Relaxed structures: PbS

One point defect at a time was put into PbS: Pb vacancy; S-on-Pb antisite. The perfect cell has 32 atoms. Its lattice was held, and the atoms relaxed.

A neutral Pb vacancy in PbS (Fm-3m), 32-atom cell, relaxed in r2SCAN (VASP):
{"group": "Im-3m", "cell": {"a": 11.95}, "sites": [["Pb", "6b", 0, 0, 0.5], ["Pb", "24h", 0, 0.2453, 0.2453], ["S", "8c", 0.25, 0.25, 0.25], ["S", "12d", 0, 0.25, 0.5], ["S", "12e", 0, 0, 0.2553]]}

A neutral Pb vacancy in PbS (Fm-3m), 32-atom cell, relaxed in LDA (VASP):
{"group": "Im-3m", "cell": {"a": 11.706}, "sites": [["Pb", "6b", 0, 0, 0.5], ["Pb", "24h", 0, 0.2457, 0.2457], ["S", "8c", 0.25, 0.25, 0.25], ["S", "12d", 0, 0.25, 0.5], ["S", "12e", 0, 0, 0.2538]]}

A neutral S-on-Pb antisite in PbS (Fm-3m), 32-atom cell, spin-polarized, relaxed in r2SCAN (VASP):
{"group": "I4mm", "cell": {"a": 11.95, "c": 11.95}, "sites": [["Pb", "2a", 0, 0, 0.4852], ["Pb", "4b", 0, 0.5, 0.4786], ["Pb", "8c", 0.2469, 0.2469, 0.9783], ["Pb", "8d", 0, 0.2462, 0.7338], ["Pb", "8d", 0, 0.2593, 0.23], ["S", "2a", 0, 0, 0.0358], ["S", "2a", 0, 0, 0.2017], ["S", "2a", 0, 0, 0.7129], ["S", "4b", 0, 0.5, 0.2221], ["S", "8c", 0.2498, 0.2498, 0.2256], ["S", "8d", 0, 0.25, 0.469], ["S", "8d", 0, 0.2573, 0.9707]]}

A neutral S-on-Pb antisite in PbS (Fm-3m), 32-atom cell, spin-polarized, relaxed in LDA (VASP) (doubtful):
{"group": "I4mm", "cell": {"a": 11.706, "c": 11.706}, "sites": [["Pb", "2a", 0, 0, 0.5042], ["Pb", "4b", 0, 0.5, 0.4999], ["Pb", "8c", 0.2476, 0.2476, 0.002], ["Pb", "8d", 0, 0.2473, 0.7539], ["Pb", "8d", 0, 0.2553, 0.2507], ["S", "2a", 0, 0, 0.051], ["S", "2a", 0, 0, 0.2243], ["S", "2a", 0, 0, 0.7367], ["S", "4b", 0, 0.5, 0.2467], ["S", "8c", 0.2499, 0.2499, 0.2509], ["S", "8d", 0, 0.2503, 0.4997], ["S", "8d", 0, 0.2566, 0.001]]}
